Relaxed structures: Ti4Pt4GeSi3

One point defect at a time was put into Ti4Pt4GeSi3: Pt-on-Ti antisite (site 2 of 2); Ti-on-Pt antisite; Cu interstitial. The perfect cell has 24 atoms. Its lattice was held, and the atoms relaxed.

Ti4Pt4GeSi3 (started in I-42m), relaxed in GAM (VASP):
{"group": "Fmm2", "cell": {"a": 8.339, "b": 8.339, "c": 11.795}, "sites": [["Ge", "4a", 0, 0, 0.5], ["Pt", "8c", 0, 0.2446, 0.1271], ["Pt", "8d", 0.2446, 0, 0.8728], ["Si", "4a", 0, 0, 0], ["Si", "8b", 0.25, 0.25, 0.25], ["Ti", "4a", 0, 0, 0.2505], ["Ti", "4a", 0, 0, 0.7495], ["Ti", "8b", 0.25, 0.25, 0.5]]}

Ti4Pt4GeSi3 (I-42m), relaxed in r2SCAN+D3(BJ) (our DFT code):
{"group": "I-42m", "cell": {"a": 5.86, "c": 11.72}, "sites": [["Ge", "2b", 0, 0, 0.5], ["Pt", "8i", 0.2454, 0.2454, 0.8733], ["Si", "2a", 0, 0, 0], ["Si", "4d", 0, 0.5, 0.25], ["Ti", "4c", 0, 0.5, 0], ["Ti", "4e", 0, 0, 0.2508]]}

Ti4Pt4GeSi3 (I-42m), relaxed in HSE06 (our DFT code):
{"group": "I-42m", "cell": {"a": 5.865, "c": 11.75}, "sites": [["Ge", "2b", 0, 0, 0.5], ["Pt", "8i", 0.2457, 0.2457, 0.8735], ["Si", "2a", 0, 0, 0], ["Si", "4d", 0, 0.5, 0.25], ["Ti", "4c", 0, 0.5, 0], ["Ti", "4e", 0, 0, 0.2505]]}

A neutral Pt-on-Ti antisite (site 2 of 2) in Ti4Pt4GeSi3 (I-42m), 24-atom cell, relaxed in r2SCAN (our DFT code):
24
Lattice="-2.9436 2.9436 5.8869 2.9436 -2.9436 5.8869 5.8872 5.8872 0" pbc="T T T"
Ge 2.944 2.944 0.023
Pt 1.437 1.437 1.483
Pt 4.45 4.45 1.483
Ti 2.944 2.944 2.97
Pt 0 0 3.105
Pt 1.575 -1.575 4.385
Pt 4.397 1.49 4.421
Pt -1.575 1.575 4.385
Pt 1.49 4.397 4.421
Ge 0 0 5.869
Ti 2.919 -0.012 5.883
Ti -0.012 2.919 5.883
Si 2.944 2.944 5.891
Ti 5.9 2.968 5.883
Ti 2.968 5.9 5.883
Pt 1.509 1.509 7.367
Pt 4.378 4.378 7.367
Ti 0 0 8.77
Si 2.962 0.032 8.811
Ti 2.944 2.944 8.838
Si 5.855 2.926 8.811
Si 0.032 2.962 8.811
Si 2.926 5.855 8.811
Si 0 0 11.731

A neutral Pt-on-Ti antisite (site 2 of 2) in Ti4Pt4GeSi3 (I-42m), 24-atom cell, relaxed in PBEsol (our DFT code):
24
Lattice="-2.9301 2.9301 5.8599 2.9301 -2.9301 5.8599 5.8602 5.8602 0" pbc="T T T"
Ge 2.93 2.93 0.022
Pt 1.428 1.428 1.474
Pt 4.432 4.432 1.474
Ti 2.93 2.93 2.949
Pt 0 0 3.087
Pt 1.564 -1.564 4.367
Pt 4.377 1.484 4.398
Pt -1.564 1.564 4.367
Pt 1.484 4.377 4.398
Ge 0 0 5.841
Ti 2.908 -0.01 5.857
Ti -0.01 2.908 5.857
Si 2.93 2.93 5.862
Ti 5.87 2.952 5.857
Ti 2.952 5.87 5.857
Pt 1.501 1.501 7.334
Pt 4.359 4.359 7.334
Ti 0 0 8.731
Si 2.947 0.03 8.772
Si 0.03 2.947 8.772
Ti 2.93 2.93 8.798
Si 5.83 2.913 8.772
Si 2.913 5.83 8.772
Si 0 0 11.685

A neutral Pt-on-Ti antisite (site 2 of 2) in Ti4Pt4GeSi3 (I-42m), 24-atom cell, relaxed in GAM (VASP):
24
Lattice="-2.9483 2.9483 5.8977 2.9483 -2.9483 5.8977 5.8966 5.8966 0" pbc="T T T"
Ge 2.948 2.948 0.025
Pt 1.434 1.434 1.483
Pt 4.463 4.463 1.483
Ti 2.948 2.948 2.974
Pt 0 0 3.107
Pt 1.583 -1.583 4.384
Pt 4.4 1.497 4.426
Pt -1.583 1.583 4.384
Pt 1.497 4.4 4.426
Ge 0 0 5.876
Ti 2.922 -0.009 5.896
Ti -0.009 2.922 5.896
Si 2.948 2.948 5.897
Ti 5.906 2.974 5.896
Ti 2.974 5.906 5.896
Pt 1.514 1.514 7.388
Pt 4.383 4.383 7.388
Ti 0 0 8.783
Si 2.973 0.031 8.831
Si 5.865 2.924 8.831
Si 0.031 2.973 8.831
Si 2.924 5.865 8.831
Ti 2.948 2.948 8.853
Si 0 0 11.762

A neutral Pt-on-Ti antisite (site 2 of 2) in Ti4Pt4GeSi3 (I-42m), 24-atom cell, relaxed in r2SCAN+D3(BJ) (our DFT code):
24
Lattice="-2.93 2.93 5.8598 2.93 -2.93 5.8598 5.8601 5.8601 0" pbc="T T T"
Ge 2.93 2.93 0.023
Pt 1.431 1.431 1.476
Pt 4.429 4.429 1.476
Ti 2.93 2.93 2.955
Pt 0 0 3.091
Pt 1.567 -1.567 4.364
Pt 4.377 1.483 4.401
Pt -1.567 1.567 4.364
Pt 1.483 4.377 4.401
Ge 0 0 5.842
Ti 2.905 -0.012 5.856
Ti -0.012 2.905 5.856
Si 2.93 2.93 5.864
Ti 5.872 2.955 5.856
Ti 2.955 5.872 5.856
Pt 1.502 1.502 7.333
Pt 4.359 4.359 7.333
Ti 0 0 8.728
Si 2.948 0.031 8.77
Si 0.031 2.948 8.77
Ti 2.93 2.93 8.799
Si 5.829 2.912 8.77
Si 2.912 5.829 8.77
Si 0 0 11.68

A neutral Pt-on-Ti antisite (site 2 of 2) in Ti4Pt4GeSi3 (I-42m), 24-atom cell, relaxed in HSE06 (our DFT code):
24
Lattice="-2.9327 2.9327 5.8749 2.9327 -2.9327 5.8749 5.8654 5.8654 0" pbc="T T T"
Ge 2.933 2.933 0.025
Pt 1.443 1.443 1.487
Pt 4.422 4.422 1.487
Ti 2.933 2.933 2.981
Pt 0 0 3.092
Pt 1.569 -1.569 4.369
Pt 4.383 1.482 4.417
Pt -1.569 1.569 4.369
Pt 1.482 4.383 4.417
Ge 0 0 5.851
Ti 2.903 -0.014 5.871
Ti -0.014 2.903 5.871
Si 2.933 2.933 5.886
Ti 5.879 2.962 5.871
Ti 2.962 5.879 5.871
Pt 1.499 1.499 7.35
Pt 4.366 4.366 7.35
Ti 0 0 8.757
Si 2.956 0.032 8.787
Ti 2.933 2.933 8.82
Si 5.833 2.909 8.787
Si 0.032 2.956 8.787
Si 2.909 5.833 8.787
Si 0 0 11.709

A neutral Ti-on-Pt antisite in Ti4Pt4GeSi3 (I-42m), 24-atom cell, spin-polarized, relaxed in r2SCAN (our DFT code):
24
Lattice="-2.9436 2.9436 5.8869 2.9436 -2.9436 5.8869 5.8872 5.8872 0" pbc="T T T"
Ge 2.946 2.946 0.01
Si 5.884 5.884 0.011
Pt 1.442 1.442 1.494
Pt 4.443 4.443 1.49
Si 2.936 0.008 2.949
Si 0.008 2.936 2.949
Ti 2.947 2.947 2.935
Si 5.876 2.955 2.926
Si 2.955 5.876 2.926
Ti 5.882 5.882 2.96
Pt 4.416 1.524 4.393
Pt 1.524 4.416 4.393
Pt 7.364 4.363 4.398
Pt 4.363 7.364 4.398
Ge 0.019 0.019 5.901
Ti 2.957 -0.011 5.872
Si 2.94 2.94 5.876
Ti 5.889 2.945 5.88
Ti -0.011 2.957 5.872
Ti 2.945 5.889 5.88
Ti 1.487 1.487 7.38
Pt 4.387 4.387 7.38
Ti 5.86 5.86 8.834
Ti 2.963 2.963 8.858

A neutral Ti-on-Pt antisite in Ti4Pt4GeSi3 (I-42m), 24-atom cell, spin-polarized, relaxed in PBEsol (our DFT code):
24
Lattice="-2.9301 2.9301 5.8599 2.9301 -2.9301 5.8599 5.8602 5.8602 0" pbc="T T T"
Ge 2.93 2.93 0.007
Si 5.859 5.859 0.009
Pt 1.435 1.435 1.484
Pt 4.422 4.422 1.48
Si 2.926 0.005 2.933
Si 0.005 2.926 2.933
Ti 2.933 2.933 2.918
Si 5.85 2.941 2.912
Si 2.941 5.85 2.912
Ti 5.856 5.856 2.946
Pt 4.393 1.516 4.372
Pt 7.331 4.345 4.378
Pt 1.516 4.393 4.372
Pt 4.345 7.331 4.378
Ge 0.025 0.025 5.881
Ti 2.934 -0.001 5.853
Ti -0.001 2.934 5.853
Si 2.92 2.92 5.857
Ti 5.863 2.931 5.852
Ti 2.931 5.863 5.852
Pt 4.366 4.366 7.348
Ti 1.481 1.481 7.354
Ti 2.942 2.942 8.812
Ti 5.84 5.84 8.784

A neutral Ti-on-Pt antisite in Ti4Pt4GeSi3 (I-42m), 24-atom cell, spin-polarized, relaxed in GAM (VASP):
24
Lattice="-2.9483 2.9483 5.8977 2.9483 -2.9483 5.8977 5.8966 5.8966 0" pbc="T T T"
Ge 2.946 2.946 0.004
Si 5.895 5.895 0.005
Pt 1.438 1.438 1.504
Pt 4.453 4.453 1.493
Ti 2.951 2.951 2.937
Si 5.888 2.958 2.931
Si 2.958 5.888 2.931
Si 2.945 0.001 2.954
Si 0.001 2.945 2.954
Ti 5.89 5.89 2.958
Pt 4.41 1.531 4.395
Pt 1.531 4.41 4.395
Pt 7.381 4.37 4.399
Pt 4.37 7.381 4.399
Ge 0.027 0.027 5.917
Ti 2.948 0.002 5.895
Ti 0.002 2.948 5.895
Si 2.936 2.936 5.899
Ti 5.9 2.947 5.892
Ti 2.947 5.9 5.892
Ti 1.503 1.503 7.416
Pt 4.391 4.391 7.394
Ti 5.884 5.884 8.839
Ti 2.956 2.956 8.862

A neutral Ti-on-Pt antisite in Ti4Pt4GeSi3 (I-42m), 24-atom cell, spin-polarized, relaxed in r2SCAN+D3(BJ) (our DFT code):
24
Lattice="-2.93 2.93 5.8598 2.93 -2.93 5.8598 5.8601 5.8601 0" pbc="T T T"
Ge 2.931 2.931 0.009
Si 5.858 5.858 0.011
Pt 1.436 1.436 1.487
Pt 4.422 4.422 1.482
Si 2.923 0.007 2.936
Si 0.007 2.923 2.936
Ti 2.934 2.934 2.92
Si 5.85 2.94 2.912
Si 2.94 5.85 2.912
Ti 5.855 5.855 2.947
Pt 4.395 1.515 4.373
Pt 7.331 4.343 4.378
Pt 1.515 4.395 4.373
Pt 4.343 7.331 4.378
Ti 2.94 -0.007 5.848
Ti -0.007 2.94 5.848
Ge 0.019 0.019 5.875
Si 2.926 2.926 5.85
Ti 5.862 2.931 5.853
Ti 2.931 5.862 5.853
Ti 1.48 1.48 7.346
Pt 4.366 4.366 7.346
Ti 2.945 2.945 8.814
Ti 5.837 5.837 8.789

A neutral Ti-on-Pt antisite in Ti4Pt4GeSi3 (I-42m), 24-atom cell, spin-polarized, relaxed in HSE06 (our DFT code):
24
Lattice="-2.9327 2.9327 5.8749 2.9327 -2.9327 5.8749 5.8654 5.8654 0" pbc="T T T"
Ge 2.934 2.934 0.009
Si 5.863 5.863 0.01
Pt 1.439 1.439 1.493
Pt 4.424 4.424 1.484
Si 2.924 0.009 2.947
Si 0.009 2.924 2.947
Ti 2.937 2.937 2.93
Si 5.855 2.943 2.919
Si 2.943 5.855 2.919
Ti 5.86 5.86 2.948
Pt 4.4 1.516 4.385
Pt 7.334 4.35 4.389
Pt 1.516 4.4 4.385
Pt 4.35 7.334 4.389
Ge 0.017 0.017 5.886
Ti 2.947 -0.013 5.859
Ti -0.013 2.947 5.859
Si 2.93 2.93 5.862
Ti 5.868 2.932 5.866
Ti 2.932 5.868 5.866
Ti 1.482 1.482 7.367
Pt 4.373 4.373 7.362
Ti 2.956 2.956 8.843
Ti 5.835 5.835 8.823

A neutral Cu interstitial in Ti4Pt4GeSi3 (I-42m), 24-atom cell, relaxed in r2SCAN (our DFT code):
25
Lattice="-2.9436 2.9436 5.8869 2.9436 -2.9436 5.8869 5.8872 5.8872 0" pbc="T T T"
Pt 1.44 1.455 1.498
Pt 4.432 4.447 1.498
Ti 2.955 2.932 2.93
Ti -0.047 0.047 3.008
Pt 1.503 4.384 4.349
Pt 1.502 -1.502 4.376
Pt -1.505 1.505 4.44
Pt 4.393 1.494 4.409
Si 2.921 -2.921 5.887
Ge 0.02 -0.02 5.894
Ti 2.948 -0.003 5.881
Si 2.949 2.938 5.882
Ti 5.891 2.94 5.881
Ti 0.047 2.985 5.859
Ti 2.903 5.84 5.859
Ge 0.005 5.883 5.887
Cu -1.526 1.526 7.376
Pt 1.521 1.494 7.375
Pt 4.393 4.367 7.375
Ti 0.034 -0.034 8.849
Si 2.944 -0.001 8.823
Ti 2.943 2.944 8.832
Si 5.888 2.943 8.823
Si 0.021 2.952 8.827
Si 2.935 5.867 8.827

A neutral Cu interstitial in Ti4Pt4GeSi3 (I-42m), 24-atom cell, relaxed in PBEsol (our DFT code):
25
Lattice="-2.9301 2.9301 5.8599 2.9301 -2.9301 5.8599 5.8602 5.8602 0" pbc="T T T"
Pt 1.432 1.439 1.489
Pt 4.421 4.428 1.489
Ti 2.943 2.917 2.913
Ti -0.053 0.053 2.998
Pt 1.495 -1.495 4.343
Pt 1.496 4.364 4.323
Pt -1.496 1.496 4.436
Pt 4.373 1.487 4.393
Ti 0.054 2.976 5.83
Ti 2.884 5.806 5.83
Si 2.9 -2.9 5.853
Ge 0.029 -0.029 5.861
Ti 2.933 -0.004 5.855
Si 2.934 2.926 5.855
Ti 5.865 2.928 5.855
Ge 0.006 5.854 5.858
Cu -1.518 1.518 7.34
Pt 1.503 1.487 7.342
Pt 4.374 4.358 7.342
Ti 0.042 -0.042 8.812
Si 2.928 -0.003 8.784
Si 0.024 2.944 8.794
Ti 2.928 2.932 8.791
Si 5.864 2.932 8.784
Si 2.916 5.836 8.794

A neutral Cu interstitial in Ti4Pt4GeSi3 (I-42m), 24-atom cell, relaxed in GAM (VASP):
25
Lattice="-2.9483 2.9483 5.8977 2.9483 -2.9483 5.8977 5.8966 5.8966 0" pbc="T T T"
Pt 1.437 1.452 1.503
Pt 4.445 4.459 1.503
Si -0.011 2.939 2.95
Ti 2.96 2.936 2.935
Si 2.958 5.908 2.95
Ti -0.051 0.051 3.012
Pt 1.506 4.39 4.34
Pt 1.512 -1.512 4.38
Pt 4.393 1.503 4.409
Pt -1.506 1.506 4.461
Si 2.932 -2.932 5.908
Ge 0.027 -0.027 5.898
Ti 2.951 -0.001 5.891
Ti 5.898 2.946 5.891
Ti 0.055 2.997 5.868
Si 2.944 2.953 5.887
Ti 2.899 5.842 5.868
Ge 0.007 5.89 5.888
Cu -1.504 1.504 7.389
Pt 1.512 1.501 7.394
Pt 4.396 4.385 7.394
Si 0.007 2.954 8.842
Ti 2.941 2.956 8.844
Si 2.943 5.889 8.842
Ti 0.044 -0.044 8.876

A neutral Cu interstitial in Ti4Pt4GeSi3 (I-42m), 24-atom cell, relaxed in r2SCAN+D3(BJ) (our DFT code):
25
Lattice="-2.93 2.93 5.8598 2.93 -2.93 5.8598 5.8601 5.8601 0" pbc="T T T"
Pt 1.433 1.447 1.49
Pt 4.413 4.427 1.49
Ti 2.941 2.919 2.915
Ti -0.048 0.048 2.996
Pt 1.496 4.364 4.327
Pt 1.495 -1.495 4.353
Pt -1.497 1.497 4.424
Pt 4.373 1.487 4.39
Ti 0.049 2.973 5.832
Ti 2.887 5.811 5.832
Si 2.906 -2.906 5.859
Ge 0.023 -0.023 5.865
Ti 2.933 -0.003 5.854
Si 2.935 2.925 5.855
Ti 5.864 2.927 5.854
Ge 0.005 5.856 5.859
Cu -1.516 1.516 7.341
Pt 1.511 1.487 7.341
Pt 4.373 4.349 7.341
Ti 0.037 -0.037 8.809
Si 2.93 -0.002 8.783
Si 0.021 2.94 8.789
Ti 2.929 2.931 8.792
Si 5.862 2.931 8.783
Si 2.92 5.839 8.789

A neutral Cu interstitial in Ti4Pt4GeSi3 (I-42m), 24-atom cell, relaxed in HSE06 (our DFT code):
25
Lattice="-2.9327 2.9327 5.8749 2.9327 -2.9327 5.8749 5.8654 5.8654 0" pbc="T T T"
Pt 1.434 1.449 1.494
Pt 4.416 4.431 1.494
Ti 2.941 2.924 2.925
Ti -0.045 0.045 2.996
Pt 1.496 4.369 4.345
Pt 1.496 -1.496 4.376
Pt -1.498 1.498 4.419
Pt 4.375 1.49 4.398
Ti 0.045 2.974 5.842
Ti 2.892 5.821 5.842
Si 2.91 -2.91 5.873
Ge 0.022 -0.022 5.877
Ti 2.937 -0.001 5.87
Si 2.937 2.928 5.874
Ti 5.866 2.928 5.87
Ge 0.002 5.863 5.877
Cu -1.505 1.505 7.362
Pt 1.512 1.488 7.36
Pt 4.378 4.353 7.36
Ti 0.034 -0.034 8.838
Si 2.934 0.001 8.803
Si 0.025 2.947 8.816
Ti 2.932 2.933 8.813
Si 5.864 2.931 8.803
Si 2.919 5.84 8.816
